Relaxed structures: Cr2Ru

In Cr2Ru, every Ru atom was replaced by Fe, Co or Os. Each began in the structure of Cr2Ru, and the atoms and the lattice relaxed within its symmetry.

Cr2Ru (Fd-3m), relaxed in r2SCAN (VASP):
{"group": "Fd-3m", "origin": 2, "cell": {"a": 6.606}, "sites": [["Cr", "16c", 0, 0, 0], ["Ru", "8b", 0.125, 0.125, 0.625]]}

Cr2Ru (Fd-3m), relaxed in PBEsol (VASP):
{"group": "Fd-3m", "origin": 2, "cell": {"a": 6.585}, "sites": [["Cr", "16c", 0, 0, 0], ["Ru", "8b", 0.125, 0.125, 0.625]]}

Cr2Ru (Fd-3m), relaxed in OFR2 (VASP):
{"group": "Fd-3m", "origin": 2, "cell": {"a": 6.579}, "sites": [["Cr", "16c", 0, 0, 0], ["Ru", "8b", 0.125, 0.125, 0.625]]}

Cr2Co (Fd-3m), relaxed in OFR2 (VASP):
{"group": "Fd-3m", "origin": 2, "cell": {"a": 6.413}, "sites": [["Co", "8b", 0.125, 0.125, 0.625], ["Cr", "16c", 0, 0, 0]]}

Cr2Os (Fd-3m), relaxed in PBEsol (VASP):
{"group": "Fd-3m", "origin": 2, "cell": {"a": 6.593}, "sites": [["Cr", "16c", 0, 0, 0], ["Os", "8b", 0.125, 0.125, 0.625]]}

Cr2Os (Fd-3m), relaxed in OFR2 (VASP):
{"group": "Fd-3m", "origin": 2, "cell": {"a": 6.589}, "sites": [["Cr", "16c", 0, 0, 0], ["Os", "8b", 0.125, 0.125, 0.625]]}

Cr2Co (Fd-3m), held on the lattice of Cr2Ru, spin-polarized, relaxed in r2SCAN (VASP):
{"group": "Fd-3m", "origin": 2, "cell": {"a": 6.606}, "sites": [["Co", "8b", 0.125, 0.125, 0.625], ["Cr", "16c", 0, 0, 0]]}

Cr2Co (Fd-3m), held on the lattice of Cr2Ru, spin-polarized, relaxed in PBEsol (VASP):
{"group": "Fd-3m", "origin": 2, "cell": {"a": 6.585}, "sites": [["Co", "8b", 0.125, 0.125, 0.625], ["Cr", "16c", 0, 0, 0]]}

Cr2Co (Fd-3m), held on the lattice of Cr2Ru, spin-polarized, relaxed in OFR2 (VASP):
{"group": "Fd-3m", "origin": 2, "cell": {"a": 6.579}, "sites": [["Co", "8b", 0.125, 0.125, 0.625], ["Cr", "16c", 0, 0, 0]]}
